Relaxed structures: V3Cr2W7

Biaxial strain was applied to V3Cr2W7 in the (100) plane. Positive strain is tensile. Indices refer to the conventional cell of the ordered crystal (Immm). On the cubic axes of the simpler crystal in which Cr and W aren't told apart, (100) is of the type {110}. The atoms and the rest of the lattice relaxed, so that the only stress is the imposed one.

V3Cr2W7 (Immm), relaxed in HSE06:
{"group": "Immm", "cell": {"a": 4.329, "b": 6.121, "c": 12.959}, "sites": [["Cr", "4j", 0, 0.5, 0.3329], ["V", "2a", 0, 0, 0], ["V", "4i", 0, 0, 0.333], ["W", "2d", 0, 0.5, 0], ["W", "4h", 0, 0.2569, 0.5], ["W", "8l", 0, 0.2464, 0.1695]]}

V3Cr2W7 (Immm), relaxed in HSE12s:
{"group": "Immm", "cell": {"a": 4.323, "b": 6.114, "c": 12.939}, "sites": [["Cr", "4j", 0, 0.5, 0.3329], ["V", "2a", 0, 0, 0], ["V", "4i", 0, 0, 0.3331], ["W", "2d", 0, 0.5, 0], ["W", "4h", 0, 0.2574, 0.5], ["W", "8l", 0, 0.2461, 0.1697]]}

V3Cr2W7 (Immm), +1.2% biaxial strain in the (100) plane, relaxed in r2SCAN:
{"group": "Immm", "cell": {"a": 4.293, "b": 6.211, "c": 13.155}, "sites": [["Cr", "4j", 0, 0.5, 0.3329], ["V", "2a", 0, 0, 0], ["V", "4i", 0, 0, 0.3325], ["W", "2d", 0, 0.5, 0], ["W", "4h", 0, 0.2564, 0.5], ["W", "8l", 0, 0.2469, 0.1689]]}

V3Cr2W7 (Immm), +1.2% biaxial strain in the (100) plane, relaxed in PBEsol:
{"group": "Immm", "cell": {"a": 4.271, "b": 6.18, "c": 13.084}, "sites": [["Cr", "4j", 0, 0.5, 0.3328], ["V", "2a", 0, 0, 0], ["V", "4i", 0, 0, 0.3324], ["W", "2d", 0, 0.5, 0], ["W", "4h", 0, 0.2564, 0.5], ["W", "8l", 0, 0.2469, 0.1689]]}

V3Cr2W7 (Immm), +1.2% biaxial strain in the (100) plane, relaxed in HSE06:
{"group": "Immm", "cell": {"a": 4.279, "b": 6.195, "c": 13.115}, "sites": [["Cr", "4j", 0, 0.5, 0.3329], ["V", "2a", 0, 0, 0], ["V", "4i", 0, 0, 0.3328], ["W", "2d", 0, 0.5, 0], ["W", "4h", 0, 0.2574, 0.5], ["W", "8l", 0, 0.2464, 0.1693]]}

V3Cr2W7 (Immm), +1.2% biaxial strain in the (100) plane, relaxed in HSE12s:
{"group": "Immm", "cell": {"a": 4.271, "b": 6.189, "c": 13.093}, "sites": [["Cr", "4j", 0, 0.5, 0.3329], ["V", "2a", 0, 0, 0], ["V", "4i", 0, 0, 0.3329], ["W", "2d", 0, 0.5, 0], ["W", "4h", 0, 0.258, 0.5], ["W", "8l", 0, 0.2462, 0.1695]]}

V3Cr2W7 (Immm), +2.4% biaxial strain in the (100) plane, relaxed in r2SCAN:
{"group": "Immm", "cell": {"a": 4.243, "b": 6.285, "c": 13.311}, "sites": [["Cr", "4j", 0, 0.5, 0.3329], ["V", "2a", 0, 0, 0], ["V", "4i", 0, 0, 0.3323], ["W", "2d", 0, 0.5, 0], ["W", "4h", 0, 0.2568, 0.5], ["W", "8l", 0, 0.2468, 0.1687]]}

V3Cr2W7 (Immm), +2.4% biaxial strain in the (100) plane, relaxed in PBEsol:
{"group": "Immm", "cell": {"a": 4.221, "b": 6.253, "c": 13.239}, "sites": [["Cr", "4j", 0, 0.5, 0.3328], ["V", "2a", 0, 0, 0], ["V", "4i", 0, 0, 0.3322], ["W", "2d", 0, 0.5, 0], ["W", "4h", 0, 0.2569, 0.5], ["W", "8l", 0, 0.2468, 0.1686]]}

V3Cr2W7 (Immm), +2.4% biaxial strain in the (100) plane, relaxed in HSE06:
{"group": "Immm", "cell": {"a": 4.23, "b": 6.269, "c": 13.271}, "sites": [["Cr", "4j", 0, 0.5, 0.3329], ["V", "2a", 0, 0, 0], ["V", "4i", 0, 0, 0.3326], ["W", "2d", 0, 0.5, 0], ["W", "4h", 0, 0.2579, 0.5], ["W", "8l", 0, 0.2463, 0.1691]]}

V3Cr2W7 (Immm), +2.4% biaxial strain in the (100) plane, relaxed in HSE12s:
{"group": "Immm", "cell": {"a": 4.219, "b": 6.262, "c": 13.248}, "sites": [["Cr", "4j", 0, 0.5, 0.333], ["V", "2a", 0, 0, 0], ["V", "4i", 0, 0, 0.3328], ["W", "2d", 0, 0.5, 0], ["W", "4h", 0, 0.2586, 0.5], ["W", "8l", 0, 0.2463, 0.1693]]}

V3Cr2W7 (Immm), +3.6% biaxial strain in the (100) plane, relaxed in r2SCAN:
{"group": "Immm", "cell": {"a": 4.191, "b": 6.359, "c": 13.467}, "sites": [["Cr", "4j", 0, 0.5, 0.3329], ["V", "2a", 0, 0, 0], ["V", "4i", 0, 0, 0.3322], ["W", "2d", 0, 0.5, 0], ["W", "4h", 0, 0.2573, 0.5], ["W", "8l", 0, 0.2466, 0.1685]]}

V3Cr2W7 (Immm), +3.6% biaxial strain in the (100) plane, relaxed in PBEsol:
{"group": "Immm", "cell": {"a": 4.17, "b": 6.327, "c": 13.394}, "sites": [["Cr", "4j", 0, 0.5, 0.3329], ["V", "2a", 0, 0, 0], ["V", "4i", 0, 0, 0.3321], ["W", "2d", 0, 0.5, 0], ["W", "4h", 0, 0.2574, 0.5], ["W", "8l", 0, 0.2467, 0.1684]]}

V3Cr2W7 (Immm), +3.6% biaxial strain in the (100) plane, relaxed in HSE06:
{"group": "Immm", "cell": {"a": 4.176, "b": 6.342, "c": 13.426}, "sites": [["Cr", "4j", 0, 0.5, 0.333], ["V", "2a", 0, 0, 0], ["V", "4i", 0, 0, 0.3325], ["W", "2d", 0, 0.5, 0], ["W", "4h", 0, 0.2585, 0.5], ["W", "8l", 0, 0.2462, 0.1688]]}

V3Cr2W7 (Immm), +3.6% biaxial strain in the (100) plane, relaxed in HSE12s:
{"group": "Immm", "cell": {"a": 4.163, "b": 6.336, "c": 13.404}, "sites": [["Cr", "4j", 0, 0.5, 0.333], ["V", "2a", 0, 0, 0], ["V", "4i", 0, 0, 0.3326], ["W", "2d", 0, 0.5, 0], ["W", "4h", 0, 0.2593, 0.5], ["W", "8l", 0, 0.2463, 0.169]]}

V3Cr2W7 (Immm), +3.6% biaxial strain in the (100) plane, other dimensions held, relaxed in r2SCAN:
{"group": "Immm", "cell": {"a": 4.341, "b": 6.359, "c": 13.467}, "sites": [["Cr", "4j", 0, 0.5, 0.3329], ["V", "2a", 0, 0, 0], ["V", "4i", 0, 0, 0.3323], ["W", "2d", 0, 0.5, 0], ["W", "4h", 0, 0.2561, 0.5], ["W", "8l", 0, 0.247, 0.1687]]}

V3Cr2W7 (Immm), +3.6% biaxial strain in the (100) plane, other dimensions held, relaxed in PBEsol:
{"group": "Immm", "cell": {"a": 4.318, "b": 6.327, "c": 13.394}, "sites": [["Cr", "4j", 0, 0.5, 0.3329], ["V", "2a", 0, 0, 0], ["V", "4i", 0, 0, 0.3322], ["W", "2d", 0, 0.5, 0], ["W", "4h", 0, 0.2561, 0.5], ["W", "8l", 0, 0.2471, 0.1686]]}

V3Cr2W7 (Immm), +3.6% biaxial strain in the (100) plane, other dimensions held, relaxed in HSE06:
{"group": "Immm", "cell": {"a": 4.328, "b": 6.342, "c": 13.426}, "sites": [["Cr", "4j", 0, 0.5, 0.333], ["V", "2a", 0, 0, 0], ["V", "4i", 0, 0, 0.3326], ["W", "2d", 0, 0.5, 0], ["W", "4h", 0, 0.2573, 0.5], ["W", "8l", 0, 0.2465, 0.1691]]}

V3Cr2W7 (Immm), +3.6% biaxial strain in the (100) plane, other dimensions held, relaxed in HSE12s:
{"group": "Immm", "cell": {"a": 4.322, "b": 6.336, "c": 13.404}, "sites": [["Cr", "4j", 0, 0.5, 0.333], ["V", "2a", 0, 0, 0], ["V", "4i", 0, 0, 0.3328], ["W", "2d", 0, 0.5, 0], ["W", "4h", 0, 0.258, 0.5], ["W", "8l", 0, 0.2464, 0.1693]]}
